Relaxed structures: Hf3Zr2S10

Sheets with different numbers of (001) layers were taken from layered Hf3Zr2S10, stacked as in the bulk. Indices refer to the conventional cell of the ordered crystal (C2/m). On the hexagonal axes of the simpler crystal in which Zr and Hf aren't told apart, (001) is of the type {0001}. Each sheet stands free in vacuum, and its atoms and in-plane lattice relaxed.

A sheet of Hf3Zr2S10 (C2/m), 1 layer, relaxed in PBE+D3(BJ) (VASP):
15
Lattice="15.7928 -0.0013 0 -0.4164 3.6038 0 0 0 15.9228" pbc="T T F"
S 5.217 0.603 6.503
S 11.405 1.318 6.504
S 1.855 2.04 6.501
S 8.108 2.763 6.513
S 14.352 3.484 6.508
Zr 3.121 0.361 7.96
Hf 9.344 1.08 7.966
Hf -0.208 1.802 7.961
Hf 6.033 2.523 7.957
Zr 12.256 3.242 7.963
S 1.025 0.118 9.415
S 7.268 0.84 9.41
S 13.521 1.562 9.422
S 3.971 2.285 9.419
S 10.16 3 9.42

A sheet of Hf3Zr2S10 (C2/m), 2 layers, relaxed in PBE+D3(BJ) (VASP):
30
Lattice="15.7665 -0.0014 0 -0.4157 3.5979 0 0 0 21.6615" pbc="T T F"
S 5.206 0.601 6.487
S 11.389 1.316 6.487
S 1.853 2.037 6.486
S 8.093 2.758 6.492
S 14.328 3.478 6.491
Hf 9.328 1.078 7.946
Hf -0.208 1.799 7.946
Hf 6.022 2.519 7.941
Zr 3.115 0.36 7.95
Zr 12.235 3.236 7.952
S 1.022 0.118 9.401
S 7.258 0.839 9.392
S 13.499 1.56 9.408
S 3.965 2.281 9.407
S 10.141 2.995 9.402
S 5.208 0.602 12.26
S 11.384 1.315 12.255
S 1.851 2.037 12.253
S 8.091 2.758 12.269
S 14.328 3.478 12.261
Zr 3.115 0.36 13.71
Hf 9.327 1.078 13.721
Hf -0.209 1.799 13.716
Hf 6.021 2.519 13.715
Zr 12.235 3.236 13.711
S 1.022 0.118 15.17
S 7.256 0.838 15.169
S 13.497 1.559 15.175
S 3.961 2.281 15.175
S 10.144 2.995 15.174
